SrPtBr6 (R-3m)

The starting structure is a calculated one, made by putting other elements into a structure from the Materials Project or the Crystallography Open Database and relaxing it with the learned potential PET-OMat.

Structure relaxed by r2SCAN+D3(BJ) in our DFT code. Relaxed separately: the hybrid HSE06+D3 (VASP) and rVV10 (VASP).

Computing times, on virtual CPUs of a shared Intel Xeon server
Method | k-points | One run
r2SCAN+D3(BJ) (our DFT code) | 4×4×4 | 47 s on 1 CPU
r2SCAN+D3(BJ) (VASP) | 4×4×4 | not given
rVV10 (VASP) | 4×4×4 | not given
TASK (VASP) | 4×4×4 | not given
r2SCAN (Quantum ESPRESSO) | 4×4×4 | not given
HSE06+D3 (VASP) | 3×3×3 | not given
DD-RSH-CAM (VASP) | 2×2×2 | not given
One run is the wall time to compute the 8-atom cell from scratch, at fixed geometry with those k-points, plus any analysis of its bands, orbitals and charges, which differs between methods. One run of DD-RSH-CAM (VASP) leaves out the run for its permittivity. Semilocal runs correct the energies, forces and stresses of HSE06+D3 (VASP) for a coarse k-mesh, and a single run's time leaves them out.

A machine-learned potential finds that this structure, once disturbed, distorts and gains at least 50 meV per atom. Spin-orbit coupling is left out of the properties listed below, though the crystal holds Pt. The formation energy's elemental references include the Br2 molecule. HSE06+D3 (VASP): In tests on layered crystals, this functional mostly had a layer's own lattice within 1%, but put the layers 2 to 3% too far apart. The HSE06+D3 k-mesh is coarse, which can put its gap about 0.05 eV off.

{"space_group": "R-3m (No. 166, hexagonal axes)", "abc_angstrom": [11.013, 11.013, 7.579], "angles": [90, 90, 120], "sites": [["Br", "18h", 0.2126, 0.1063, 0.3109], ["Sr", "3a", 0, 0, 0], ["Pt", "3b", 0, 0, 0.5]]}

Sr has 6 Br at 3.11 Å; Pt has 6 Br at 2.48 Å.

Band gap (eV): r2SCAN+D3(BJ) gives 1.20, HSE06+D3 gives 2.11, rVV10 gives 0.67
Formation energy (eV/atom): r2SCAN+D3(BJ) gives −1.281, rVV10 gives −1.206
Volume per atom (Å³): r2SCAN+D3(BJ) gives 33.17, HSE06+D3 gives 34.57, rVV10 gives 32.84
Harmonic-mean hole mass (m_e): r2SCAN+D3(BJ) gives 1.81, HSE06+D3 gives 2.08, rVV10 gives 1.65

In r2SCAN+D3(BJ) the gap is nearly direct; the valence edge is mainly Br p; the conduction edge is mainly Br p and Pt d. Local-orbital LDA in the program SIESTA has no result, as it relaxes the parent to another structure.

At 0 K, the machine-learned potential PET-OMat-S+D3(BJ) finds it unstable against strain.